Relaxed structures: SrIn2

Films of SrIn2 were cut with (10-10) or (10-11) faces. Each has the bulk's composition, and bare surfaces. The in-plane lattice was held at the bulk's, and all atoms relaxed.

The (10-10) surface of SrIn2 (P63/mmc), 8.7 Å film, relaxed in PBEsol (VASP):
12
Lattice="5.0019 0 0 0 7.9451 0 0 0 20.2194" pbc="T T F"
In 0 4.389 6.324
In 0 7.529 6.324
Sr 2.501 1.986 7.519
Sr 2.501 5.959 8.002
In 0 0.276 9.312
In 0 3.697 9.312
In 2.501 4.248 10.908
In 2.501 7.669 10.908
Sr 0 1.986 12.217
Sr 0 5.959 12.701
In 2.501 0.416 13.895
In 2.501 3.556 13.895

The (10-11) surface of SrIn2 (P63/mmc), 7.6 Å film, relaxed in PBEsol (VASP):
12
Lattice="5.0019 0 0 -2.5009 9.0492 0 0 0 18.9932" pbc="T T F"
In 0 0.897 6.44
Sr 2.501 3.682 6.512
In 0 5.869 7.114
In 2.501 7.178 7.889
Sr 2.501 0.278 8.566
In 0 2.915 8.729
In 2.501 3.306 10.264
Sr 0 5.943 10.427
In 2.501 8.092 11.104
In 2.501 0.352 11.879
Sr 0 2.539 12.481
In 2.501 5.323 12.553
